Computed properties of FeMoPBi (Pm)

FeMoPBi was derived from FeMoPSb (Pm; itself made from MnP by substitution) by replacing Sb by Bi.

PBE: plane-wave DFT (our DFT code), gave the structure
PET-OMat-S: machine-learned potential, relaxed for itself
r2SCAN: meta-GGA DFT (VASP), at the PBE geometry

Computing times, on virtual CPUs of a shared Intel Xeon (Granite Rapids) server
Method | k-points | One run
PBE (our DFT code) | 7×12×6 | 2.2 min on 12 CPUs
r2SCAN (VASP) | 7×12×6 | not given
PET-OMat-S | n/a | under 1 s on 1 CPU
One run is the wall time to compute the 8-atom cell from scratch, at fixed geometry with those k-points, plus any analysis of its bands, orbitals and charges, which differs between methods.

The density of states is a broadened average over interpolated bands, and can be 20% or more from the value at the Fermi level itself. The formation energy's elemental references include orthorhombic P. Bulk FeMoPBi was computed with parallel spins. At its relaxed geometry under PBE, the lower of two antiparallel starts ends within 15 meV per magnetic atom, so the true order is left open.

The crystal is monoclinic (Pm). Its primitive cell in fractional coordinates:
a, b, c = 6.618, 3.229, 6.371 Å; α, β, γ = 90°, 89.99°, 90°
P 0.6855 0 0.0265
P 0.7975 0.5 0.6056
Fe 0.5668 0 0.6842
Fe 0.9527 0 0.8174
Mo 0.574 0.5 0.3046
Mo 0.9273 0.5 0.1887
Bi 0.292 0.5 0.9228
Bi 0.2042 0 0.4502

Property | PBE | PET-OMat-S | r2SCAN
Formation energy (eV/atom) | 0.045 | 0.055 | n/a
Spin moment per atom (μB) | 0.30 | n/a | 0.52
Volume per atom (Å³) | 17.02 | 17.03 | n/a
Bulk modulus (GPa) | n/a | 98 | n/a
Density of states at E_F (states/eV per atom) | 0.82 | n/a | 0.78

It has no band gap in PBE, and the states at the Fermi level are mainly Fe d and Mo d.

At 0 K, PET-OMat-S finds no imaginary vibration in a supercell of 16 atoms. In PBE it is unstable against its elements.